Crystal record: NiRhAl3 (P3m1)

This crystal was built from NiCuAl3 (P3m1; itself made from Cu2Al3 by substitution) by replacing Cu by Rh.

Method
VASP relaxed the cell in PBEsol, with PBE PAW potentials (Al, Ni, Rh_pv), a 500 eV cutoff, Gaussian smearing of 0.1 eV. A copy was also relaxed with the machine-learned potential SevenNet-l3i5.

Computing times, on virtual CPUs of a shared server
Method | k-points | One run
PBEsol (VASP) | 11×11×8 | 3.6 min on 1 CPU
SevenNet-l3i5 | n/a | 1 s on 1 CPU
One run is the wall time to compute the 5-atom cell from scratch, at fixed geometry with those k-points, plus any analysis of its bands, orbitals and charges, which differs between methods.

The density of states is a broadened average over interpolated bands, and can be 20% or more from the value at the Fermi level itself. The properties listed below are for a state with no moment on Ni.

Structure
{"space_group": "P3m1 (No. 156)", "abc_angstrom": [4.073, 4.073, 5.019], "angles": [90, 90, 120], "sites": [["Al", "1c", 0.6667, 0.3333, 0.9941], ["Al", "1a", 0, 0, 0.6482], ["Al", "1b", 0.3333, 0.6667, 0.3586], ["Ni", "1b", 0.3333, 0.6667, 0.8493], ["Rh", "1a", 0, 0, 0.1498]]}

Stability
At 0 K, SevenNet-l3i5 finds no imaginary vibration in a supercell of 40 atoms.

Properties
Method | Formation energy (eV/atom) | Volume per atom (Å³) | Bulk modulus (GPa) | Density of states at E_F (states/eV per atom)
PBEsol | −0.716 | 14.42 | n/a | 0.39
SevenNet-l3i5 | −0.779 | 14.79 | 151 | n/a

It has no band gap in PBEsol, and the states at the Fermi level are mainly Rh d and Ni d.